Relaxed structures: Fe3Co

Films of Fe3Co with (100) faces were cut to different thicknesses. Each has the bulk's composition, and bare surfaces. Indices refer to the conventional cell of the ordered crystal (Pmma). On the cubic axes of the simpler crystal in which Fe and Co aren't told apart, (100) is of the type {110}. The in-plane lattice was held at the bulk's, and all atoms relaxed.

The (100) surface of Fe3Co (Pmma), 4.0 Å film, spin-polarized, relaxed in PBEsol (VASP):
8
Lattice="2.7923 0 0 0 7.9407 0 0 0 14.9792" pbc="T T F"
Fe 1.396 0.973 6.49
Fe 0 3.004 6.482
Co 1.396 4.971 6.636
Fe 0 6.911 6.574
Co 1.396 2.97 8.343
Fe 0 1.03 8.405
Fe 0 4.936 8.497
Fe 1.396 6.968 8.489

The (100) surface of Fe3Co (Pmma), 5.9 Å film, spin-polarized, relaxed in PBEsol (VASP):
12
Lattice="2.7923 0 0 0 7.9407 0 0 0 16.9585" pbc="T T F"
Fe 1.396 0.992 6.5
Fe 0 2.994 6.509
Fe 0 6.924 6.498
Co 1.396 4.958 6.58
Fe 0 1.006 8.479
Co 1.396 2.974 8.479
Fe 0 4.958 8.479
Fe 1.396 6.96 8.479
Fe 0 2.994 10.449
Co 1.396 4.958 10.379
Fe 1.396 0.992 10.458
Fe 0 6.924 10.461

The (100) surface of Fe3Co (Pmma), 7.9 Å film, spin-polarized, relaxed in PBEsol (VASP):
16
Lattice="2.7923 0 0 0 7.9407 0 0 0 18.9377" pbc="T T F"
Fe 1.396 0.984 6.494
Fe 0 2.989 6.506
Fe 0 6.921 6.51
Co 1.396 4.96 6.597
Fe 0 1 8.456
Co 1.396 2.975 8.463
Fe 0 4.957 8.481
Fe 1.396 6.952 8.479
Fe 1.396 0.989 10.458
Fe 0 2.983 10.456
Co 1.396 4.965 10.475
Fe 0 6.941 10.482
Co 1.396 2.981 12.341
Fe 0 1.019 12.428
Fe 0 4.952 12.432
Fe 1.396 6.957 12.444
